Trigonal CaPdAlSi from first principles

CaPdAlSi was built from CaPdGaGe (R3m) by replacing Ga by Al, then replacing Ge by Si.

How was it computed?
VASP relaxed the cell in r2SCAN, with PBE PAW potentials (Al, Si, Ca_sv, Pd), a 500 eV cutoff, Gaussian smearing of 0.1 eV. That geometry also served for RPA@r2SCAN (VASP). A copy was also relaxed with PBEsol (VASP) and the machine-learned potential PET-OMat-S.

Computing times, on virtual CPUs of a shared AMD EPYC server
Method | k-points | One run
r2SCAN (VASP) | 11×11×11 | not given
r2SCAN (GPAW) | 11×11×11 | 4.7 min on 6 CPUs
PBEsol (VASP) | 11×11×11 | not given
RPA@r2SCAN (VASP) | n/a | not given
PET-OMat-S | n/a | under 1 s on 1 CPU
One run is the wall time to compute the 4-atom cell from scratch, at fixed geometry with those k-points, plus any analysis of its bands, orbitals and charges, which differs between methods. The RPA's time for a cell covers about twenty starts of its program, on the primitive cell and several k-meshes, which count as one run.

The RPA's numerical error is about 5 meV per atom in a crystal with a clear gap and 15 in one without, or at times three times that, so it doesn't resolve smaller differences. The density of states is a broadened average over interpolated bands, and can be 20% or more from the value at the Fermi level itself. The k-mesh alone can make changes of about 3% in the density of states, so its trend here is hardly resolved.

Where are the atoms?
data_CaPdAlSi
_symmetry_space_group_name_H-M 'R3m'
_symmetry_Int_Tables_number 160
_cell_length_a 4.237
_cell_length_b 4.237
_cell_length_c 15.853
_cell_angle_alpha 90
_cell_angle_beta 90
_cell_angle_gamma 120
loop_
_atom_site_label
_atom_site_fract_x
_atom_site_fract_y
_atom_site_fract_z
Ca1 0 0 0.0031
Al1 0 0 0.5356
Si1 0 0 0.7996
Pd1 0 0 0.1886

What does the calculation predict?
Formation energy (eV/atom): r2SCAN gives −0.617, PBEsol gives −0.600, RPA@r2SCAN gives −0.546, PET-OMat-S gives −0.582
Volume per atom (Å³): r2SCAN gives 20.54, PBEsol gives 20.09, PET-OMat-S gives 20.70
Bulk modulus (GPa): PET-OMat-S gives 68
Density of states within 0.4 eV of E_F (states/eV per atom): r2SCAN gives 0.42, PBEsol gives 0.44

It has no band gap in r2SCAN.

What is known of its stability?
At 0 K, PET-OMat-S finds no imaginary vibration in a supercell of 32 atoms.